Relaxed structures: Sc2VN3

The outermost plane of Sc on both faces of a (10-10) film of Sc2VN3 was replaced by Al, In or Lu. The film has 18 atoms in its cell. They relaxed, at the in-plane lattice that an earlier step gave it.

A (10-10) film of Sc2VN3, about 8 Å thick ({211} on the underlying cubic axes), relaxed in PBE:
18
Lattice="3.0824 0 0 0 7.556 0 0 0 20.1185" pbc="T T F"
Sc 0 5.231 6.634
N 0 0.72 6.717
N 1.541 3.961 7.267
V 1.541 0.108 7.552
Sc 0 2.536 8.082
N 0 6.346 8.387
N 1.541 1.207 9.116
Sc 1.541 5.088 9.257
V 0 0 10.059
N 0 3.778 10.059
Sc 1.541 2.468 10.861
N 1.541 6.349 11.003
N 0 1.21 11.731
Sc 0 5.02 12.037
V 1.541 7.448 12.567
N 1.541 3.595 12.852
N 0 6.836 13.401
Sc 0 2.325 13.485

A (10-10) film of Sc2VN3, about 8 Å thick ({211} on the underlying cubic axes), with In for the outermost Sc, spin-polarized, relaxed in PBE:
18
Lattice="3.0824 0 0 0 7.556 0 0 0 19.8511" pbc="T T F"
In 0 4.933 5.867
N 0 0.776 6.686
N 1.541 3.783 7.246
V 1.541 0.123 7.476
Sc 0 2.594 7.955
N 0 6.396 8.283
N 1.541 1.162 9.029
Sc 1.541 5.051 8.992
V 0 0 9.926
N 0 3.778 9.926
N 1.541 6.394 10.822
Sc 1.541 2.505 10.859
N 0 1.16 11.568
Sc 0 4.962 11.896
V 1.541 7.433 12.375
N 1.541 3.773 12.606
N 0 6.78 13.165
In 0 2.623 13.984

A (10-10) film of Sc2VN3, about 8 Å thick ({211} on the underlying cubic axes), with Lu for the outermost Sc, spin-polarized, relaxed in PBE:
18
Lattice="3.0824 0 0 0 7.556 0 0 0 19.8511" pbc="T T F"
Lu 0 5.232 6.332
N 0 0.752 6.606
N 1.541 3.913 7.141
V 1.541 0.128 7.43
Sc 0 2.541 7.966
N 0 6.345 8.232
N 1.541 1.206 9.005
Sc 1.541 5.086 9.1
V 0 0 9.926
N 0 3.778 9.926
Sc 1.541 2.47 10.752
N 1.541 6.35 10.846
N 0 1.211 11.619
Sc 0 5.015 11.885
V 1.541 7.428 12.421
N 1.541 3.643 12.71
N 0 6.804 13.246
Lu 0 2.324 13.519
